Relaxed structures: Zr2TiPtSi4

Biaxial strain was applied to Zr2TiPtSi4 in the (100) plane. Positive strain is tensile. Indices refer to the conventional cell of the ordered crystal (Pm). The atoms and the rest of the lattice relaxed, so that the only stress is the imposed one.

Zr2TiPtSi4 (Pm), -1% biaxial strain in the (100) plane, relaxed in r2SCAN (VASP):
{"group": "Pm", "cell": {"a": 5.294, "b": 3.769, "c": 6.433, "beta": 96.15}, "sites": [["Pt", "1b", 0.4374, 0.5, 0.6281], ["Si", "1a", 0.16, 0, 0.5114], ["Si", "1a", 0.3232, 0, 0.9197], ["Si", "1b", 0.6102, 0.5, 0.0217], ["Si", "1b", 0.8896, 0.5, 0.575], ["Ti", "1a", 0.8281, 0, 0.8269], ["Zr", "1a", 0.6381, 0, 0.3233], ["Zr", "1b", 0.1135, 0.5, 0.194]]}

Zr2TiPtSi4 (Pm), -1% biaxial strain in the (100) plane, relaxed in PBE (VASP):
{"group": "Pm", "cell": {"a": 5.314, "b": 3.792, "c": 6.443, "beta": 96.42}, "sites": [["Pt", "1b", 0.4379, 0.5, 0.6268], ["Si", "1a", 0.1614, 0, 0.5077], ["Si", "1a", 0.3198, 0, 0.9215], ["Si", "1b", 0.6098, 0.5, 0.0231], ["Si", "1b", 0.8921, 0.5, 0.5762], ["Ti", "1a", 0.8261, 0, 0.8277], ["Zr", "1a", 0.6392, 0, 0.3243], ["Zr", "1b", 0.1137, 0.5, 0.1927]]}

Zr2TiPtSi4 (Pm), +1% biaxial strain in the (100) plane, relaxed in r2SCAN (VASP):
{"group": "Pm", "cell": {"a": 5.214, "b": 3.846, "c": 6.564, "beta": 97.73}, "sites": [["Pt", "1b", 0.4467, 0.5, 0.6125], ["Si", "1a", 0.1695, 0, 0.5148], ["Si", "1a", 0.3095, 0, 0.9365], ["Si", "1b", 0.6002, 0.5, 0.0167], ["Si", "1b", 0.9053, 0.5, 0.5769], ["Ti", "1a", 0.8144, 0, 0.8232], ["Zr", "1a", 0.6429, 0, 0.321], ["Zr", "1b", 0.1115, 0.5, 0.1984]]}

Zr2TiPtSi4 (Pm), +1% biaxial strain in the (100) plane, relaxed in PBE (VASP):
{"group": "Pm", "cell": {"a": 5.237, "b": 3.868, "c": 6.575, "beta": 98.0}, "sites": [["Pt", "1b", 0.4468, 0.5, 0.613], ["Si", "1a", 0.1708, 0, 0.5107], ["Si", "1a", 0.3071, 0, 0.937], ["Si", "1b", 0.6001, 0.5, 0.0181], ["Si", "1b", 0.9072, 0.5, 0.5783], ["Ti", "1a", 0.8128, 0, 0.824], ["Zr", "1a", 0.6437, 0, 0.3218], ["Zr", "1b", 0.1115, 0.5, 0.1971]]}

Zr2TiPtSi4 (Pm), +2% biaxial strain in the (100) plane, relaxed in r2SCAN (VASP):
{"group": "Pm", "cell": {"a": 5.181, "b": 3.884, "c": 6.629, "beta": 99.01}, "sites": [["Pt", "1b", 0.4551, 0.5, 0.6047], ["Si", "1a", 0.1777, 0, 0.5184], ["Si", "1a", 0.2979, 0, 0.9471], ["Si", "1b", 0.5917, 0.5, 0.0119], ["Si", "1b", 0.9162, 0.5, 0.5778], ["Ti", "1a", 0.8046, 0, 0.8214], ["Zr", "1a", 0.6468, 0, 0.3189], ["Zr", "1b", 0.1101, 0.5, 0.1998]]}

Zr2TiPtSi4 (Pm), +2% biaxial strain in the (100) plane, relaxed in PBE (VASP):
{"group": "Pm", "cell": {"a": 5.201, "b": 3.907, "c": 6.64, "beta": 98.96}, "sites": [["Pt", "1b", 0.4528, 0.5, 0.6073], ["Si", "1a", 0.1773, 0, 0.5129], ["Si", "1a", 0.2985, 0, 0.9451], ["Si", "1b", 0.5939, 0.5, 0.0147], ["Si", "1b", 0.916, 0.5, 0.579], ["Ti", "1a", 0.8044, 0, 0.8224], ["Zr", "1a", 0.6465, 0, 0.3201], ["Zr", "1b", 0.1105, 0.5, 0.1985]]}

Zr2TiPtSi4 (Pm), +2% biaxial strain in the (100) plane, other dimensions held, relaxed in r2SCAN (VASP):
{"group": "Pm", "cell": {"a": 5.248, "b": 3.884, "c": 6.629, "beta": 96.56}, "sites": [["Pt", "1b", 0.4412, 0.5, 0.6131], ["Si", "1a", 0.1671, 0, 0.5139], ["Si", "1a", 0.3164, 0, 0.9366], ["Si", "1b", 0.6053, 0.5, 0.0189], ["Si", "1b", 0.8979, 0.5, 0.574], ["Ti", "1a", 0.8179, 0, 0.8223], ["Zr", "1a", 0.6416, 0, 0.3215], ["Zr", "1b", 0.1125, 0.5, 0.1998]]}

Zr2TiPtSi4 (Pm), +2% biaxial strain in the (100) plane, other dimensions held, relaxed in PBE (VASP):
{"group": "Pm", "cell": {"a": 5.272, "b": 3.907, "c": 6.639, "beta": 97.06}, "sites": [["Pt", "1b", 0.4433, 0.5, 0.6126], ["Si", "1a", 0.1696, 0, 0.5112], ["Si", "1a", 0.3116, 0, 0.9383], ["Si", "1b", 0.6039, 0.5, 0.0193], ["Si", "1b", 0.9011, 0.5, 0.5752], ["Ti", "1a", 0.8155, 0, 0.8229], ["Zr", "1a", 0.6427, 0, 0.3218], ["Zr", "1b", 0.1122, 0.5, 0.1988]]}
